Crystal record: MnHgPb (P-43m)

The starting structure is that of MgAgSb (I-4c2), with Mg replaced by Mn, Ag replaced by Hg, and Sb replaced by Pb.

Method
VASP relaxed the atoms and the lattice in PBE, with PBE PAW potentials (Mn_pv, Hg, Pb_d), a 520 eV cutoff, Gaussian smearing of 0.1 eV and 4×4×4 k-points along the computed cell's own vectors. The spins are collinear and spin–orbit coupling is left out, so no moment has an orbital part. An atom's moment is the part within a sphere round it, so the atoms' moments needn't add up to the cell's. In a test, such moments on V to Ni lay typically 0.2 to 0.4 μB from measured ordered moments. In a test, a search of spin orders like the one below ended with antiparallel spins for three in four known antiferromagnets, and with parallel ones for seven in eight ferromagnets.

Computing times, on virtual CPUs of a shared Intel Xeon server
Method | k-points | Work | Runs | Total CPU time
PBE (VASP) | 4×4×4 | 1 cell of 24 atoms, relaxed | 4 | 3.7 h
A total includes any relaxation, mostly from another method's geometry, and further runs for band edges, spin states, other properties or references, whose cells and meshes can differ.

The PBE formation energy is against the pure elements, each relaxed by the same method, and has no fitted corrections. In a test on known compounds, such values lay typically 0.05 eV per atom from measured enthalpies, and over 0.18 in one case of ten.

Structure
The crystal is cubic, P-43m (No. 215), with a = 6.653 Å. These and the sites are of the conventional cell, and the computed one has 24 atoms.

Element | Site | Position | Spin moment in PBE (μB)
Mn | 4e | 0.2449, 0.2449, 0.2449 | 3.96
Hg | 1a | 0, 0, 0 | −0.01
Hg | 3d | 0, 0, 1/2 | 0.00
Pb | 4e | 0.3095, 0.3095, 0.6905 | −0.05

Results
Property | Method and value
Net spin moment of the 24-atom cell | PBE gives 32.83 μB
Formation energy | PBE gives 0.377 eV/atom
Volume | PBE gives 24.54 Å³ per atom

In PBE the state given has parallel spins, and no gap or one of under 0.1 eV. Its spins started with sizes of 4 μB on Mn. The crystal was first relaxed from a start with parallel spins, and two other patterns of signs were then tried at that geometry. The first state is the one given. The nearest other had antiparallel spins that don't cancel, with a net moment of 24.68 μB for this cell, and lay 31 meV per atom of Mn above it. An order that wasn't tried may lie lower. The relaxation kept the symmetry of the atoms and their starting spins. Any distortions of under 0.02 Å were then averaged out. The crystal started in the space group I-4c2 and ended in P-43m.

As the formation energy is positive, the crystal is unstable against its elements in this method.